Relaxed structures: SrNbNO2

In SrNbNO2, one N atom in 8 was replaced by C, Si or As. All runs used one cell of 40 atoms, in which the atoms and the lattice relaxed.

SrNbNO2 (P4mm), relaxed in r2SCAN:
{"group": "P4mm", "cell": {"a": 3.934, "c": 4.538}, "sites": [["N", "1b", 0.5, 0.5, 0.8957], ["Nb", "1b", 0.5, 0.5, 0.4992], ["O", "2c", 0, 0.5, 0.4025], ["Sr", "1a", 0, 0, 0.0205]]}

C substituting for N in SrNbNO2 (P4mm), 1 in 8, spin-polarized, relaxed in r2SCAN:
{"group": "I4mm", "cell": {"a": 11.175, "c": 8.965}, "sites": [["C", "2a", 0, 0, 0.449], ["N", "2a", 0, 0, 0.9584], ["N", "4b", 0, 0.5, 0.4498], ["N", "8c", 0.247, 0.247, 0.4489], ["Nb", "2a", 0, 0, 0.2412], ["Nb", "2a", 0, 0, 0.757], ["Nb", "4b", 0, 0.5, 0.2487], ["Nb", "8c", 0.2492, 0.2492, 0.2481], ["O", "8c", 0.1241, 0.1241, 0.7073], ["O", "8c", 0.1261, 0.1261, 0.1949], ["O", "16e", 0.1246, 0.375, 0.7024], ["Sr", "8d", 0, 0.2514, 0.5086], ["Sr", "8d", 0, 0.252, 0.0072]]}

C substituting for N in SrNbNO2 (P4mm), 1 in 8, spin-polarized, relaxed in PBEsol (doubtful):
{"group": "I4mm", "cell": {"a": 11.208, "c": 8.591}, "sites": [["C", "2a", 0, 0, 0.7883], ["N", "2a", 0, 0, 0.2897], ["N", "4b", 0, 0.5, 0.2938], ["N", "8c", 0.2475, 0.2475, 0.7937], ["Nb", "2a", 0, 0, 0.0105], ["Nb", "2a", 0, 0, 0.5048], ["Nb", "4b", 0, 0.5, 0.0061], ["Nb", "8c", 0.2493, 0.2493, 0.0062], ["O", "8c", 0.125, 0.125, 0.5391], ["O", "8c", 0.1256, 0.1256, 0.0506], ["O", "16e", 0.1248, 0.375, 0.5457], ["Sr", "8d", 0, 0.2511, 0.2511], ["Sr", "8d", 0, 0.2513, 0.7492]]}

Si substituting for N in SrNbNO2 (P4mm), 1 in 8, spin-polarized, relaxed in r2SCAN:
{"group": "I4mm", "cell": {"a": 11.182, "c": 9.265}, "sites": [["N", "2a", 0, 0, 0.0389], ["N", "4b", 0, 0.5, 0.0533], ["N", "8c", 0.2373, 0.2373, 0.5568], ["Nb", "2a", 0, 0, 0.2363], ["Nb", "2a", 0, 0, 0.7925], ["Nb", "4b", 0, 0.5, 0.2479], ["Nb", "8c", 0.2466, 0.2466, 0.7497], ["O", "8c", 0.1261, 0.1261, 0.2724], ["O", "8c", 0.1273, 0.1273, 0.8265], ["O", "16e", 0.1237, 0.3751, 0.7968], ["Si", "2a", 0, 0, 0.5413], ["Sr", "8d", 0, 0.2537, 0.9971], ["Sr", "8d", 0, 0.2621, 0.4806]]}

Si substituting for N in SrNbNO2 (P4mm), 1 in 8, spin-polarized, relaxed in PBEsol:
{"group": "I4mm", "cell": {"a": 11.155, "c": 9.082}, "sites": [["N", "2a", 0, 0, 0.2846], ["N", "4b", 0, 0.5, 0.3003], ["N", "8c", 0.2362, 0.2362, 0.8033], ["Nb", "2a", 0, 0, 0.0452], ["Nb", "2a", 0, 0, 0.4871], ["Nb", "4b", 0, 0.5, 0.0004], ["Nb", "8c", 0.2468, 0.2468, 0.0016], ["O", "8c", 0.1261, 0.1261, 0.5191], ["O", "8c", 0.1274, 0.1274, 0.0761], ["O", "16e", 0.1239, 0.3751, 0.0468], ["Si", "2a", 0, 0, 0.7877], ["Sr", "8d", 0, 0.2535, 0.2496], ["Sr", "8d", 0, 0.2624, 0.7347]]}

As substituting for N in SrNbNO2 (P4mm), 1 in 8, relaxed in r2SCAN:
{"group": "I4mm", "cell": {"a": 11.082, "c": 9.593}, "sites": [["As", "2a", 0, 0, 0.5472], ["N", "2a", 0, 0, 0.0466], ["N", "4b", 0, 0.5, 0.0574], ["N", "8c", 0.2393, 0.2393, 0.5608], ["Nb", "2a", 0, 0, 0.2352], ["Nb", "2a", 0, 0, 0.7916], ["Nb", "4b", 0, 0.5, 0.245], ["Nb", "8c", 0.247, 0.247, 0.747], ["O", "8c", 0.1262, 0.1262, 0.8263], ["O", "8c", 0.1266, 0.1266, 0.2777], ["O", "16e", 0.1235, 0.3747, 0.798], ["Sr", "8d", 0, 0.2547, 0.9916], ["Sr", "8d", 0, 0.2595, 0.4738]]}

As substituting for N in SrNbNO2 (P4mm), 1 in 8, relaxed in PBEsol:
{"group": "I4mm", "cell": {"a": 11.092, "c": 9.287}, "sites": [["As", "2a", 0, 0, 0.5428], ["N", "2a", 0, 0, 0.039], ["N", "4b", 0, 0.5, 0.0531], ["N", "8c", 0.2368, 0.2368, 0.556], ["Nb", "2a", 0, 0, 0.2359], ["Nb", "2a", 0, 0, 0.7977], ["Nb", "4b", 0, 0.5, 0.2482], ["Nb", "8c", 0.2468, 0.2468, 0.7494], ["O", "8c", 0.1265, 0.1265, 0.2715], ["O", "8c", 0.1267, 0.1267, 0.827], ["O", "16e", 0.1237, 0.3748, 0.7978], ["Sr", "8d", 0, 0.2548, 0.9967], ["Sr", "8d", 0, 0.2597, 0.4789]]}
